Magnetic moments of Mn5CdO8 (F222)

The starting structure is that of MgMn5O8 (I-4m2), with Mg replaced by Cd.

Method
VASP relaxed the atoms and the lattice in PBE+U, with PBE PAW potentials (O, Mn_pv, Cd), a 520 eV cutoff, Gaussian smearing of 0.05 eV, U = 3.9 eV on Mn d and 5×5×5 k-points along the computed cell's own vectors. r2SCAN was run once at that geometry, with no U, from the same starting spins. The spins are collinear and spin–orbit coupling is left out, so no moment has an orbital part. An atom's moment is the part within a sphere round it, so the atoms' moments needn't add up to the cell's. In a test, such moments on V to Ni lay typically 0.2 to 0.4 μB from measured ordered moments. In a test, a search of spin orders like the one below ended with antiparallel spins for three in four known antiferromagnets, and with parallel ones for seven in eight ferromagnets.

Computing times, on virtual CPUs of a shared server
Method | k-points | Work | Runs | Total CPU time
PBE+U (VASP) | 5×5×5 | 1 cell of 14 atoms, relaxed | 7 | 79 min
r2SCAN (VASP) | 5×5×5 | 1 cell of 14 atoms, fixed geometry | 1 | 31 min
A total includes any relaxation, mostly from another method's geometry, and further runs for band edges, spin states, other properties or references, whose cells and meshes can differ.

The PBE+U formation energy is against the pure elements, each relaxed by the same method but with no U on Mn. It includes the fitted corrections of Wang et al. (2021) that the Materials Project uses: −0.687 eV for each O and −1.668 eV for each Mn. In a test on known compounds, such values lay typically 0.05 eV per atom from measured enthalpies, and over 0.18 in one case of ten. It doesn't show whether the crystal is stable against other compounds.

Structure
The crystal is orthorhombic (F222). Its 14-atom cell in JSON:
{"lattice_angstrom": [[-2.9652, 2.9652, 4.9029], [2.9652, -2.9652, 4.9029], [2.9359, 2.9359, -4.9029]], "species": ["O", "O", "O", "O", "O", "O", "O", "O", "Mn", "Mn", "Mn", "Mn", "Mn", "Cd"], "fractional": [[0.8252, 0.6108, 0.2167], [0.8554, 0.1341, 0.7234], [0.8659, 0.1446, 0.2766], [0.8681, 0.5893, 0.7234], [0.3892, 0.1748, 0.7833], [0.3915, 0.6059, 0.2167], [0.3941, 0.6085, 0.7833], [0.4107, 0.1319, 0.2766], [0.1252, 0.3771, 0.7483], [0.0, 0.0, 0.0], [0.6287, 0.3769, 0.2517], [0.6231, 0.3713, 0.7483], [0.6229, 0.8748, 0.2517], [0.25, 0.75, 0.5]]}

Spin moments in μB, in the same order of atoms:
PBE+U: −0.03 0.03 −0.02 0.03 0.04 −0.03 0.04 −0.02 3.90 4.57 −3.83 3.90 −3.83 0.00
r2SCAN: −0.04 0.06 −0.02 0.06 0.05 −0.04 0.05 −0.02 3.77 4.45 −3.69 3.77 −3.69 0.00

Results
Property | Method and value
Net spin moment of the 14-atom cell | PBE+U gives 5.00 μB, r2SCAN gives 5.00 μB
Formation energy | PBE+U gives −1.958 eV/atom
Volume | PBE+U gives 12.20 Å³ per atom

In PBE+U the state given has antiparallel spins that don't cancel, and a gap at the computed k-points. Its spins started with sizes of 5 μB on Mn. The crystal was first relaxed from a start with parallel spins, and two other patterns of signs were then tried at that geometry. The lower lay 23 meV per atom of Mn below the first state, so it was relaxed in its turn and is the one given. The first had parallel spins, with a net moment of 21.00 μB for this cell. An order that wasn't tried may lie lower. The relaxation kept the symmetry of the atoms and their starting spins. Any distortions of under 0.02 Å were then averaged out. The crystal started in the space group I-4m2 and ended in F222. That change may belong to this one state at 0 K, and need not be seen in a sample.